AlSbSe4 (C2/m)

This crystal was modelled from RhSbSe4 (C2/m) by replacing Rh by Al.

How was it computed?
Our DFT code relaxed the cell in rVV10, with our DFT code's soft PAW datasets, plane waves to 420 eV, Gaussian smearing of 0.1 eV. That geometry also served for the hybrid HSE06 (our DFT code).

Computing times, on virtual CPUs of a shared AMD EPYC server
Method | k-points | One run
rVV10 (our DFT code) | 11×11×6 | 74 s on 1 CPU
r2SCAN+rVV10 (VASP) | 11×11×6 | not given
HSEsol (our DFT code) | 6×6×4 | 95 s on 2 CPUs
HSE06 (our DFT code) | 10×10×6 | 2.3 min on 12 CPUs
One run is the wall time to compute the 6-atom cell from scratch, at fixed geometry with those k-points, plus any analysis of its bands, orbitals and charges, which differs between methods.

HSE06 tends to make a metal's bands too wide and its moments too large, so a GGA is often nearer to measurement. The density of states is a broadened average over interpolated bands, and can be 20% or more from the value at the Fermi level itself. The geometry comes from the rVV10 functional, which tends to make lattice constants too large, by up to about 3%.

What does the calculation predict?
Formation energy (eV/atom): rVV10 gives −0.340
Volume per atom (Å³): rVV10 gives 24.98
Density of states at E_F (states/eV per atom): rVV10 gives 0.42, HSE06 gives 0.29

It has no band gap in rVV10, and the states at the Fermi level are mainly Se p. It has none in HSE06 either.

Where are the atoms?
The crystal is monoclinic (C2/m). Its primitive cell in JSON:
{"lattice_angstrom": [[5.9713, -1.9091, 0.1381], [5.9713, 1.9091, 0.1381], [-0.9667, 0.0, 6.5512]], "species": ["Se", "Se", "Se", "Se", "Al", "Sb"], "fractional": [[0.1347, 0.1347, 0.3418], [0.8653, 0.8653, 0.6582], [0.3752, 0.3752, 0.12], [0.6248, 0.6248, 0.88], [0.0, 0.0, 0.0], [0.5, 0.5, 0.5]]}